Relaxed structures: MgVF6

In MgVF6, every F atom was replaced by H, Cl or Br. Each began in the structure of MgVF6, and the atoms and the lattice relaxed within its symmetry.

MgVF6 (R-3), spin-polarized, relaxed in r2SCAN (VASP):
{"group": "R-3", "cell": {"a": 5.064, "c": 13.303}, "sites": [["F", "18f", 0.0124, 0.6106, 0.2474], ["Mg", "3a", 0, 0, 0], ["V", "3b", 0, 0, 0.5]]}

MgVF6 (R-3), spin-polarized, relaxed in PBEsol (VASP):
{"group": "R-3", "cell": {"a": 5.278, "c": 13.234}, "sites": [["F", "18f", 0.0125, 0.5695, 0.2472], ["Mg", "3a", 0, 0, 0], ["V", "3b", 0, 0, 0.5]]}

MgVH6 (R-3m), spin-polarized, unstable to distortion according to a learned potential, relaxed in PBEsol (VASP):
{"group": "R-3m", "cell": {"a": 3.667, "c": 13.692}, "sites": [["H", "18h", 0.0071, 0.5036, 0.9302], ["Mg", "3a", 0, 0, 0], ["V", "3b", 0, 0, 0.5]]}

MgVBr6 (R-3), spin-polarized, relaxed in PBEsol (VASP):
{"group": "R-3", "cell": {"a": 6.382, "c": 17.227}, "sites": [["Br", "18f", 0.0078, 0.322, 0.4191], ["Mg", "3a", 0, 0, 0], ["V", "3b", 0, 0, 0.5]]}
